Relaxed structures: ZrTiMoCu

In ZrTiMoCu, every Cu atom was replaced by Li or Pd. Each began in the structure of ZrTiMoCu, and the atoms and the lattice relaxed within its symmetry.

ZrTiMoCu (F-43m), relaxed in LDA (GPAW):
{"group": "F-43m", "cell": {"a": 6.286}, "sites": [["Cu", "4d", 0.25, 0.25, 0.75], ["Mo", "4c", 0.25, 0.25, 0.25], ["Ti", "4b", 0, 0, 0.5], ["Zr", "4a", 0, 0, 0]]}

ZrTiMoCu (F-43m), relaxed in MS-PBEl (VASP):
{"group": "F-43m", "cell": {"a": 6.408}, "sites": [["Cu", "4d", 0.25, 0.25, 0.75], ["Mo", "4c", 0.25, 0.25, 0.25], ["Ti", "4b", 0, 0, 0.5], ["Zr", "4a", 0, 0, 0]]}

ZrTiMoCu (F-43m), relaxed in r2SCAN+D3(BJ)-ATM (our DFT code):
{"group": "F-43m", "cell": {"a": 6.382}, "sites": [["Cu", "4d", 0.25, 0.25, 0.75], ["Mo", "4c", 0.25, 0.25, 0.25], ["Ti", "4b", 0, 0, 0.5], ["Zr", "4a", 0, 0, 0]]}

ZrTiMoLi (F-43m), relaxed in PBEsol (our DFT code):
{"group": "F-43m", "cell": {"a": 6.414}, "sites": [["Li", "4d", 0.25, 0.25, 0.75], ["Mo", "4c", 0.25, 0.25, 0.25], ["Ti", "4b", 0, 0, 0.5], ["Zr", "4a", 0, 0, 0]]}

ZrTiMoLi (F-43m), relaxed in LDA (GPAW):
{"group": "F-43m", "cell": {"a": 6.349}, "sites": [["Li", "4d", 0.25, 0.25, 0.75], ["Mo", "4c", 0.25, 0.25, 0.25], ["Ti", "4b", 0, 0, 0.5], ["Zr", "4a", 0, 0, 0]]}

ZrTiMoLi (F-43m), relaxed in MS-PBEl (VASP):
{"group": "F-43m", "cell": {"a": 6.48}, "sites": [["Li", "4d", 0.25, 0.25, 0.75], ["Mo", "4c", 0.25, 0.25, 0.25], ["Ti", "4b", 0, 0, 0.5], ["Zr", "4a", 0, 0, 0]]}

ZrTiMoLi (F-43m), relaxed in r2SCAN+D3(BJ)-ATM (our DFT code):
{"group": "F-43m", "cell": {"a": 6.448}, "sites": [["Li", "4d", 0.25, 0.25, 0.75], ["Mo", "4c", 0.25, 0.25, 0.25], ["Ti", "4b", 0, 0, 0.5], ["Zr", "4a", 0, 0, 0]]}

ZrTiMoPd (F-43m), relaxed in LDA (GPAW):
{"group": "F-43m", "cell": {"a": 6.349}, "sites": [["Mo", "4c", 0.25, 0.25, 0.25], ["Pd", "4d", 0.25, 0.25, 0.75], ["Ti", "4b", 0, 0, 0.5], ["Zr", "4a", 0, 0, 0]]}

ZrTiMoPd (F-43m), relaxed in MS-PBEl (VASP):
{"group": "F-43m", "cell": {"a": 6.464}, "sites": [["Mo", "4c", 0.25, 0.25, 0.25], ["Pd", "4d", 0.25, 0.25, 0.75], ["Ti", "4b", 0, 0, 0.5], ["Zr", "4a", 0, 0, 0]]}

ZrTiMoPd (F-43m), relaxed in r2SCAN+D3(BJ)-ATM (our DFT code):
{"group": "F-43m", "cell": {"a": 6.444}, "sites": [["Mo", "4c", 0.25, 0.25, 0.25], ["Pd", "4d", 0.25, 0.25, 0.75], ["Ti", "4b", 0, 0, 0.5], ["Zr", "4a", 0, 0, 0]]}

ZrTiMoPd (F-43m), held on the lattice of ZrTiMoCu, relaxed in r2SCAN (our DFT code):
{"group": "F-43m", "cell": {"a": 6.403}, "sites": [["Mo", "4c", 0.25, 0.25, 0.25], ["Pd", "4d", 0.25, 0.25, 0.75], ["Ti", "4b", 0, 0, 0.5], ["Zr", "4a", 0, 0, 0]]}

ZrTiMoPd (F-43m), held on the lattice of ZrTiMoCu, relaxed in PBEsol (our DFT code):
{"group": "F-43m", "cell": {"a": 6.35}, "sites": [["Mo", "4c", 0.25, 0.25, 0.25], ["Pd", "4d", 0.25, 0.25, 0.75], ["Ti", "4b", 0, 0, 0.5], ["Zr", "4a", 0, 0, 0]]}

ZrTiMoPd (F-43m), held on the lattice of ZrTiMoCu, relaxed in LDA (GPAW):
{"group": "F-43m", "cell": {"a": 6.285}, "sites": [["Mo", "4c", 0.25, 0.25, 0.25], ["Pd", "4d", 0.25, 0.25, 0.75], ["Ti", "4b", 0, 0, 0.5], ["Zr", "4a", 0, 0, 0]]}

ZrTiMoPd (F-43m), held on the lattice of ZrTiMoCu, relaxed in MS-PBEl (VASP):
{"group": "F-43m", "cell": {"a": 6.408}, "sites": [["Mo", "4c", 0.25, 0.25, 0.25], ["Pd", "4d", 0.25, 0.25, 0.75], ["Ti", "4b", 0, 0, 0.5], ["Zr", "4a", 0, 0, 0]]}

ZrTiMoPd (F-43m), held on the lattice of ZrTiMoCu, relaxed in r2SCAN+D3(BJ)-ATM (our DFT code):
{"group": "F-43m", "cell": {"a": 6.382}, "sites": [["Mo", "4c", 0.25, 0.25, 0.25], ["Pd", "4d", 0.25, 0.25, 0.75], ["Ti", "4b", 0, 0, 0.5], ["Zr", "4a", 0, 0, 0]]}
